Relaxed structures: CaPtPdGa2

In CaPtPdGa2, one Ga atom in 10 was replaced by Al, Ge or Sn. All runs used one cell of 25 atoms, in which the atoms and the lattice relaxed.

CaPtPdGa2 (I-4m2), relaxed in PBEsol:
{"group": "I-4m2", "cell": {"a": 4.105, "c": 10.774}, "sites": [["Ca", "2a", 0, 0, 0], ["Ga", "4e", 0, 0, 0.3823], ["Pd", "2c", 0, 0.5, 0.25], ["Pt", "2d", 0, 0.5, 0.75]]}

CaPtPdGa2 (I-4m2), relaxed in r2SCAN+SOC:
{"group": "I-4m2", "cell": {"a": 4.18, "c": 10.622}, "sites": [["Ca", "2a", 0, 0, 0], ["Ga", "4e", 0, 0, 0.3796], ["Pd", "2c", 0, 0.5, 0.25], ["Pt", "2d", 0, 0.5, 0.75]]}

Al substituting for Ga in CaPtPdGa2 (I-4m2), 1 in 10, relaxed in r2SCAN:
25
Lattice="6.3384 2.1135 -5.2329 2.1123 -6.3389 -5.2329 -2.1123 6.3389 -5.2329" pbc="T T T"
Pt 6.324 0.001 -13.088
Pd 4.222 2.096 -13.085
Ga 6.326 2.107 -11.733
Ca 4.233 4.224 -10.468
Ca 4.225 0 -10.436
Ga 2.108 -2.116 -9.179
Ga 6.338 -2.119 -9.175
Ga 2.113 2.12 -9.175
Ga 2.113 6.339 -9.241
Pd 2.116 4.243 -7.852
Pt 4.224 -2.127 -7.836
Pd 2.094 -0.001 -7.843
Pd 6.357 0.001 -7.843
Pt 0 2.113 -7.838
Pt 4.227 2.127 -7.836
Al 4.225 0 -6.621
Ga 4.23 -4.239 -6.496
Ga 0.013 4.233 -6.5
Ga 4.221 4.24 -6.496
Ca 2.114 -6.331 -5.23
Ca 2.11 -2.121 -5.23
Ca 2.105 2.116 -5.236
Ga 0.005 0.004 -3.946
Pt 2.127 -0.001 -2.623
Pd 0 2.113 -2.606

Al substituting for Ga in CaPtPdGa2 (I-4m2), 1 in 10, relaxed in PBEsol:
25
Lattice="6.1688 2.0591 -5.3723 2.0547 -6.1725 -5.3723 -2.0547 6.1725 -5.3723" pbc="T T T"
Pt 6.155 0 -13.434
Pd 4.113 2.045 -13.432
Ga 6.161 2.052 -12.002
Ca 0.003 0.008 -10.74
Ca 4.112 0.001 -10.716
Ca 4.121 4.113 -10.745
Ga 2.05 -2.062 -9.47
Ga 6.169 -2.063 -9.469
Ga 2.056 2.065 -9.469
Ga 2.058 6.173 -9.524
Pd 2.039 -0.001 -8.056
Pd 6.185 0.003 -8.056
Pd 2.057 4.129 -8.06
Pt 4.111 -2.071 -8.049
Pt 0 2.058 -8.048
Pt 4.113 2.072 -8.049
Al 4.112 0.001 -6.74
Ga 4.117 -4.124 -6.628
Ga 0.009 4.122 -6.63
Ga 4.108 4.126 -6.628
Ca 2.052 -2.066 -5.367
Ca 2.049 2.061 -5.373
Ga 0.005 0.004 -4.098
Pt 2.069 0.002 -2.689
Pd 0 2.058 -2.677

Ge substituting for Ga in CaPtPdGa2 (I-4m2), 1 in 10, relaxed in r2SCAN:
25
Lattice="6.2727 2.0839 -5.3271 2.0918 -6.2545 -5.3271 -2.0918 6.2545 -5.3271" pbc="T T T"
Pt 6.274 0.002 -13.32
Pd 4.177 2.087 -13.32
Ga 6.268 2.087 -11.938
Ca 4.182 -0.001 -10.666
Ca 4.18 4.169 -10.655
Ga 2.092 -2.08 -9.376
Ga 6.272 -2.084 -9.38
Ga 2.092 2.083 -9.38
Ga 6.271 2.079 -9.376
Ga 2.09 6.254 -9.367
Pt 4.18 -2.065 -7.993
Pd 2.105 0.004 -7.979
Pd 6.259 -0.005 -7.979
Pt 0 2.085 -7.992
Pt 4.184 2.064 -7.993
Pd 2.095 4.166 -7.993
Ga 4.181 -4.168 -6.614
Ge 4.182 -0.001 -6.574
Ga 0.004 4.166 -6.611
Ga 4.183 4.167 -6.614
Ca 2.086 -2.078 -5.329
Ca 2.093 2.084 -5.328
Ca -2.087 6.248 -5.329
Pt 2.09 -0.004 -2.666
Pd 0 2.085 -2.66

Ge substituting for Ga in CaPtPdGa2 (I-4m2), 1 in 10, relaxed in PBEsol:
25
Lattice="6.1659 2.0559 -5.3821 2.049 -6.1488 -5.3821 -2.049 6.1488 -5.3821" pbc="T T T"
Pt 6.164 0.011 -13.46
Pd 4.104 2.054 -13.459
Ga 6.156 2.058 -12.032
Ca 4.109 0.004 -10.768
Ca 4.112 4.105 -10.766
Ga 2.053 -2.045 -9.499
Ga 6.161 -2.045 -9.501
Ga 2.058 2.052 -9.501
Ga 6.166 2.053 -9.499
Ga 2.06 6.153 -9.496
Pt 4.105 -2.034 -8.07
Pd 2.062 0.006 -8.06
Pd 6.156 0.001 -8.06
Pt 4.114 2.042 -8.07
Pt 0.002 2.05 -8.075
Pd 2.066 4.102 -8.077
Ga 4.104 -4.102 -6.651
Ga 4.114 4.109 -6.651
Ge 4.109 0.004 -6.638
Ga 0.014 4.098 -6.65
Ca 2.049 -2.045 -5.384
Ca 2.057 2.052 -5.384
Ca -2.046 6.145 -5.384
Pt 2.055 -0.004 -2.695
Pd 0.002 2.05 -2.689

Sn substituting for Ga in CaPtPdGa2 (I-4m2), 1 in 10, relaxed in r2SCAN:
25
Lattice="6.387 2.1271 -5.2703 2.1259 -6.372 -5.2703 -2.1259 6.372 -5.2703" pbc="T T T"
Pt 6.415 0 -13.127
Pd 4.271 2.162 -13.139
Ca 4.257 0.002 -10.56
Ca 0.037 0.029 -10.52
Ca 4.294 4.221 -10.511
Ga 2.108 -2.121 -9.267
Ga 6.396 -2.137 -9.282
Ga 2.119 2.141 -9.282
Ga 2.131 6.374 -9.083
Pt 4.254 -2.169 -8.012
Pd 2.088 0.014 -7.972
Pd 6.426 -0.01 -7.972
Pt 4.261 2.173 -8.012
Pt 0.001 2.124 -7.92
Pd 2.117 4.214 -7.868
Ga 4.249 -4.225 -6.577
Ga 0.021 0.015 -6.564
Ga -0.02 4.234 -6.564
Ga 4.266 4.228 -6.577
Sn 4.257 0.002 -6.478
Ca 2.091 -2.152 -5.249
Ca 2.095 2.155 -5.241
Ga 0.02 -0.002 -3.996
Pt 2.1 0.004 -2.587
Pd 0.001 2.124 -2.64

Sn substituting for Ga in CaPtPdGa2 (I-4m2), 1 in 10, relaxed in PBEsol:
25
Lattice="6.2032 2.0643 -5.4293 2.066 -6.1877 -5.4293 -2.066 6.1877 -5.4293" pbc="T T T"
Pt 6.223 -0.004 -13.525
Pd 4.144 2.085 -13.53
Ca 4.135 0.001 -10.873
Ca 0.042 0.034 -10.83
Ca 4.173 4.089 -10.824
Ga 2.033 -2.069 -9.596
Ga 6.216 -2.092 -9.602
Ga 2.054 2.094 -9.602
Ga 2.069 6.189 -9.434
Pt 4.128 -2.1 -8.249
Pd 2.038 0.01 -8.223
Pd 6.233 -0.008 -8.223
Pt 0.001 2.063 -8.156
Pt 4.142 2.102 -8.249
Pd 2.06 4.104 -8.101
Ga 4.125 -4.093 -6.721
Ga 0.03 0.014 -6.717
Ga -0.029 4.112 -6.717
Ga 4.146 4.096 -6.721
Sn 4.135 0.001 -6.644
Ca 2.025 -2.096 -5.401
Ca 2.031 2.101 -5.395
Ga 0.034 0.007 -4.166
Pt 2.047 0.006 -2.666
Pd 0.001 2.063 -2.721

Sn substituting for Ga in CaPtPdGa2 (I-4m2), 1 in 10, relaxed in r2SCAN+SOC:
25
Lattice="6.3281 2.1025 -5.337 2.1132 -6.319 -5.337 -2.1132 6.319 -5.337" pbc="T T T"
Pt 6.354 -0.008 -13.294
Pd 4.229 2.133 -13.305
Ca 0.039 0.03 -10.65
Ca 4.22 -0.002 -10.692
Ca 4.253 4.177 -10.643
Ga 2.088 -2.107 -9.398
Ga 6.343 -2.13 -9.412
Ga 2.096 2.125 -9.412
Ga 2.106 6.317 -9.226
Pt 4.219 -2.153 -8.111
Pd 2.072 0.011 -8.076
Pd 6.367 -0.016 -8.076
Pt 4.22 2.148 -8.111
Pt -0.001 2.106 -8.016
Pd 2.097 4.181 -7.968
Ga 4.214 -4.19 -6.643
Ga 0.023 0.013 -6.633
Sn 4.22 -0.002 -6.554
Ga -0.026 4.199 -6.633
Ga 4.225 4.185 -6.643
Ca 2.072 -2.137 -5.313
Ca 2.072 2.137 -5.306
Ga 0.023 0 -4.061
Pd -0.001 2.106 -2.674
Pt 2.085 0.003 -2.62
